Relaxed structures: Sc5CN4

One point defect at a time was put into Sc5CN4: N vacancy; Sc vacancy (next to 2 C and 4 N). The perfect cell has 30 atoms. Its lattice was held, and the atoms relaxed.

A neutral N vacancy in Sc5CN4 (I4/m), 30-atom cell, relaxed in r2SCAN:
29
Lattice="0 7.1891 0 7.1891 0 0 -3.5945 -3.5945 -6.762" pbc="T T T"
C 3.542 3.615 -4.561
N -0.697 -2.178 -4.535
Sc 4.27 -1.445 -4.517
N 2.152 -0.733 -4.519
Sc 0.019 -0.047 -4.513
N -2.173 0.724 -4.52
Sc 2.841 1.47 -4.519
N 0.72 2.2 -4.536
Sc -1.386 2.891 -4.513
Sc 1.42 4.326 -4.31
Sc 5.014 0.731 -2.452
Sc 2.209 -0.704 -2.249
C -0.052 0.02 -2.201
N 2.898 1.417 -2.227
Sc 0.675 2.149 -2.245
N 5.747 2.861 -2.243
Sc 3.613 3.548 -2.249
N 1.422 4.318 -2.242
Sc -0.753 5.064 -2.243
N 4.314 5.794 -2.226
Sc 2.714 1.496 0
N 0.725 2.176 0
Sc 5.832 3.005 0
C 3.627 3.551 0
Sc 1.442 4.311 0
N 6.476 5.012 0
Sc 4.273 5.623 0
N 2.215 6.472 0
Sc 0.169 7.105 0

A neutral N vacancy in Sc5CN4 (I4/m), 30-atom cell, relaxed in PBEsol:
29
Lattice="0 7.1296 0 7.1296 0 0 -3.5648 -3.5648 -6.718" pbc="T T T"
N -0.693 -2.157 -4.502
Sc 4.247 -1.425 -4.487
N 2.135 -0.726 -4.491
Sc 0.016 -0.039 -4.484
N -2.155 0.716 -4.485
Sc 2.818 1.444 -4.489
N 0.714 2.18 -4.506
Sc -1.377 2.86 -4.483
C 3.519 3.584 -4.527
Sc 1.403 4.293 -4.3
Sc 4.968 0.728 -2.418
Sc 2.187 -0.704 -2.235
C -0.046 0.019 -2.191
N 2.872 1.408 -2.216
Sc 0.682 2.139 -2.231
N 5.7 2.839 -2.227
Sc 3.581 3.526 -2.234
N 1.41 4.281 -2.233
Sc -0.747 5.009 -2.229
N 4.279 5.744 -2.212
Sc 2.703 1.471 0
N 0.718 2.154 0
Sc 5.782 2.965 0
C 3.595 3.527 0
Sc 1.426 4.278 0
N 6.423 4.973 0
Sc 4.245 5.594 0
N 2.19 6.418 0
Sc 0.152 7.054 0

A neutral Sc vacancy (next to 2 C and 4 N) in Sc5CN4 (I4/m), 30-atom cell, relaxed in r2SCAN:
{"group": "I4/m", "cell": {"a": 7.189, "c": 13.524}, "sites": [["C", "2b", 0, 0, 0.5], ["C", "4e", 0, 0, 0.1719], ["N", "8h", 0.1086, 0.6785, 0], ["N", "16i", 0.1026, 0.6995, 0.3334], ["Sc", "4e", 0, 0, 0.3336], ["Sc", "8h", 0.117, 0.6875, 0.5], ["Sc", "16i", 0.1049, 0.6948, 0.1648]]}

A neutral Sc vacancy (next to 2 C and 4 N) in Sc5CN4 (I4/m), 30-atom cell, relaxed in PBEsol:
{"group": "I4/m", "cell": {"a": 7.13, "c": 13.436}, "sites": [["C", "2b", 0, 0, 0.5], ["C", "4e", 0, 0, 0.1719], ["N", "8h", 0.1084, 0.6786, 0], ["N", "16i", 0.1028, 0.6991, 0.3335], ["Sc", "4e", 0, 0, 0.3333], ["Sc", "8h", 0.1163, 0.6884, 0.5], ["Sc", "16i", 0.1045, 0.6949, 0.1648]]}
